Relaxed structures: SiHfO4

Films of SiHfO4 with (100) faces were cut to different thicknesses. Each has the bulk's composition, and bare surfaces. Indices refer to the conventional cell of the ordered crystal (P4/nbm). The in-plane lattice was held at the bulk's, and all atoms relaxed.

SiHfO4 (P4/nbm), relaxed in PBEsol (VASP):
{"group": "P4/nbm", "origin": 2, "cell": {"a": 5.027, "c": 4.503}, "sites": [["Hf", "2b", 0.25, 0.25, 0.5], ["O", "8m", 0.0743, 0.5743, 0.247], ["Si", "2c", 0.25, 0.75, 0]]}

The (100) surface of SiHfO4 (P4/nbm), 5.0 Å film, relaxed in PBEsol (VASP):
12
Lattice="5.0273 0 0 0 4.503 0 0 0 17.2802" pbc="T T F"
O 2.492 0.91 6.545
O 0.021 3.593 6.545
Si 1.257 0 7.191
Hf 3.77 2.251 7.484
O 0.416 1.169 8.061
O 2.098 3.334 8.061
O 2.93 1.169 9.219
O 4.611 3.334 9.219
Hf 1.257 2.251 9.796
Si 3.77 0 10.089
O 5.006 0.91 10.735
O 2.535 3.593 10.735

The (100) surface of SiHfO4 (P4/nbm), 7.5 Å film, relaxed in PBEsol (VASP):
18
Lattice="5.0273 0 0 0 4.503 0 0 0 19.7938" pbc="T T F"
O 2.466 0.912 6.506
O 0.048 3.591 6.506
Si 1.257 0 7.206
Hf 3.77 2.251 7.421
O 0.389 1.164 8.085
O 2.125 3.339 8.085
O 2.842 1.107 9.089
O 4.699 3.396 9.089
Si 3.77 0 9.897
Hf 1.257 2.251 9.897
O 4.699 1.107 10.704
O 2.842 3.396 10.704
O 2.125 1.164 11.709
O 0.389 3.339 11.709
Hf 3.77 2.251 12.372
Si 1.257 0 12.588
O 0.048 0.912 13.288
O 2.466 3.591 13.288

The (100) surface of SiHfO4 (P4/nbm), 10.1 Å film, relaxed in PBEsol (VASP):
24
Lattice="5.0273 0 0 0 4.503 0 0 0 22.3074" pbc="T T F"
O 2.466 0.91 6.491
O 0.048 3.593 6.491
Si 1.257 0 7.188
Hf 3.77 2.251 7.416
O 0.403 1.167 8.079
O 2.111 3.336 8.079
O 2.878 1.105 9.068
O 4.663 3.398 9.068
Hf 1.257 2.251 9.845
Si 3.77 0 9.934
O 4.72 1.112 10.737
O 2.821 3.391 10.737
O 2.206 1.112 11.57
O 0.308 3.391 11.57
Si 1.257 0 12.374
Hf 3.77 2.251 12.462
O 0.364 1.105 13.239
O 2.149 3.398 13.239
O 2.916 1.167 14.229
O 4.625 3.336 14.229
Hf 1.257 2.251 14.891
Si 3.77 0 15.119
O 4.979 0.91 15.817
O 2.562 3.593 15.817
